Relaxed structures: NbTi2Mo3N6

Hydrostatic pressure was applied to NbTi2Mo3N6. The atoms and the lattice relaxed at each pressure.

NbTi2Mo3N6 (P3m1), at 2.5 GPa, relaxed in PBE:
{"group": "P3m1", "cell": {"a": 2.991, "c": 15.447}, "sites": [["Mo", "1a", 0, 0, 0.3412], ["Mo", "1c", "2/3", "1/3", 0.1614], ["Mo", "1c", "2/3", "1/3", 0.6591], ["N", "1a", 0, 0, 0.0783], ["N", "1a", 0, 0, 0.5752], ["N", "1b", "1/3", "2/3", 0.2515], ["N", "1b", "1/3", "2/3", 0.748], ["N", "1c", "2/3", "1/3", 0.4237], ["N", "1c", "2/3", "1/3", 0.9249], ["Nb", "1a", 0, 0, 0.8384], ["Ti", "1b", "1/3", "2/3", 0.4992], ["Ti", "1b", "1/3", "2/3", 0.999]]}

NbTi2Mo3N6 (P3m1), at 5 GPa, relaxed in PBE:
{"group": "P3m1", "cell": {"a": 2.983, "c": 15.41}, "sites": [["Mo", "1a", 0, 0, 0.3411], ["Mo", "1c", "2/3", "1/3", 0.1615], ["Mo", "1c", "2/3", "1/3", 0.6591], ["N", "1a", 0, 0, 0.0783], ["N", "1a", 0, 0, 0.5751], ["N", "1b", "1/3", "2/3", 0.2515], ["N", "1b", "1/3", "2/3", 0.7479], ["N", "1c", "2/3", "1/3", 0.4238], ["N", "1c", "2/3", "1/3", 0.925], ["Nb", "1a", 0, 0, 0.8384], ["Ti", "1b", "1/3", "2/3", 0.4992], ["Ti", "1b", "1/3", "2/3", 0.9991]]}

NbTi2Mo3N6 (P3m1), at 7.5 GPa, relaxed in PBE:
{"group": "P3m1", "cell": {"a": 2.975, "c": 15.374}, "sites": [["Mo", "1a", 0, 0, 0.3411], ["Mo", "1c", "2/3", "1/3", 0.1615], ["Mo", "1c", "2/3", "1/3", 0.6592], ["N", "1a", 0, 0, 0.0782], ["N", "1a", 0, 0, 0.5751], ["N", "1b", "1/3", "2/3", 0.2515], ["N", "1b", "1/3", "2/3", 0.7478], ["N", "1c", "2/3", "1/3", 0.4238], ["N", "1c", "2/3", "1/3", 0.9251], ["Nb", "1a", 0, 0, 0.8384], ["Ti", "1b", "1/3", "2/3", 0.4992], ["Ti", "1b", "1/3", "2/3", 0.9991]]}
